Tetragonal HfMo5Al2 from first principles

This crystal was derived from V3Al (Pm-3n) by replacing V by Hf, then replacing 83.3% of the Hf by Mo in an ordered pattern.

The geometry is from r2SCAN (500 eV cutoff) under symmetry constraints. Values from the hybrid HSE06 and the machine-learned potential PET-OMAD-S follow a separate relaxation.

Computing times, on virtual CPUs of a shared AMD EPYC server
Method | k-points | One run
r2SCAN | 7×7×7 | 62 s on 1 CPU
HSE06 | 6×6×6 | 73 s on 4 CPUs
PET-OMAD-S | n/a | under 1 s on 1 CPU
One run is the wall time to compute the 8-atom cell from scratch, at fixed geometry with those k-points, plus any analysis of its bands, orbitals and charges, which differs between methods.

HSE06 tends to make a metal's bands too wide and its moments too large, so a GGA is often nearer to measurement. The density of states is a broadened average over interpolated bands, and can be 20% or more from the value at the Fermi level itself.

Formation energy (eV/atom): r2SCAN gives −0.217, HSE06 gives −0.184, PET-OMAD-S gives −0.201
Volume per atom (Å³): r2SCAN gives 15.85, HSE06 gives 15.68, PET-OMAD-S gives 15.56
Bulk modulus (GPa): r2SCAN gives 208, HSE06 gives 216, PET-OMAD-S gives 198
Density of states within 0.4 eV of E_F (states/eV per atom): r2SCAN gives 0.59, HSE06 gives 0.44
Shear modulus (GPa): r2SCAN gives 108, HSE06 gives 111, PET-OMAD-S gives 110
Debye temperature from elasticity (K): r2SCAN gives 449, HSE06 gives 456, PET-OMAD-S gives 450

It has no band gap in r2SCAN, and the states at the Fermi level are mainly Mo d. It has none in HSE06 either.

At 0 K, PBEsol in a DFT program finds no imaginary vibration at the zone centre. Its r2SCAN energy of mixing from Hf3Al and Mo3Al in the Pm-3n structure is +27 meV/atom.

The crystal is tetragonal (P-4m2). Its primitive cell in extended XYZ format, in Å:
8
Lattice="5.0141 0 0 0 5.0141 0 0 0 5.0427" pbc="T T T"
Al 0 0 0.035
Al 2.507 2.507 2.486
Mo 1.257 0 2.512
Mo 3.757 0 2.512
Mo 2.507 3.764 0.01
Mo 2.507 1.25 0.01
Mo 0 2.507 1.261
Hf 0 2.507 3.782